Orthorhombic CdZn3Se3Te from first principles

CdZn3Se3Te was modelled from CdZn3Se3Te (R3m; itself made from CdZn3Se4 by substitution) by rearranging the Se and Te atoms into a pattern of space group Ima2.

Method
HSE06: hybrid DFT (VASP), gave the structure
r2SCAN: meta-GGA DFT (VASP), relaxed for itself

Computing times, on virtual CPUs of a shared Intel Xeon server
Method | k-points | One run
HSE06 (VASP) | 2×2×2 | not given
r2SCAN (VASP) | 4×4×4 | not given
GLLB-SC (GPAW) | 4×4×4 | 2.7 min on 4 CPUs
One run is the wall time to compute the 16-atom cell from scratch, at fixed geometry with those k-points, plus any analysis of its bands, orbitals and charges, which differs between methods. Semilocal runs correct the energies, forces and stresses of HSE06 (VASP) for a coarse k-mesh, and a single run's time leaves them out.

Spin-orbit coupling is left out of the properties listed below, though the crystal holds Te. The HSE06 k-mesh is coarse, which can put its gap about 0.05 eV off.

Properties
Property | Method and value
Band gap (eV) | HSE06 gives 1.60, r2SCAN gives 1.14
Formation energy (eV/atom) | HSE06 gives −0.752, r2SCAN gives −0.725
Volume per atom (Å³) | HSE06 gives 25.96, r2SCAN gives 25.63

In HSE06 the gap is direct in this ordered cell; the valence edge is mainly Te p and Se p; the conduction edge is mainly Zn s and Se s. Local-orbital LDA in the program GPAW disagrees on the band gap, giving 0.44 eV. GAM in the program VASP disagrees on the formation energy, giving −0.465 eV/atom. The hybrid DD-RSH-CAM in the program VASP has no result, as it needs a permittivity, and no sound one was reached.

Stability
At 0 K, the machine-learned potential PET-MAD-S 1.6+D3(BJ) finds no imaginary vibration at the zone centre. In HSE06 another ordering, of space group R3m, lies 3 meV/atom lower.

Structure
The crystal is orthorhombic (Ima2). Its primitive cell in fractional coordinates:
a, b, c = 8.367, 8.373, 8.373 Å; α, β, γ = 119.89°, 119.97°, 60.03°
Zn 0.4917 0.0087 0.9913
Zn 0.9743 0.5087 0.4913
Zn 0.9867 0.0051 0.4949
Zn 0.4971 0.4946 0.0054
Zn 0.9867 0.5051 0.9949
Zn 0.4971 0.9946 0.5054
Se 0.3565 0.8953 0.6269
Se 0.8585 0.3953 0.1269
Se 0.3565 0.3731 0.1047
Se 0.8585 0.8731 0.6047
Se 0.8802 0.373 0.627
Se 0.8572 0.873 0.127
Te 0.375 0.8749 0.1251
Te 0.3585 0.3749 0.6251
Cd 0.9712 0.0091 0.9909
Cd 0.4941 0.5091 0.4909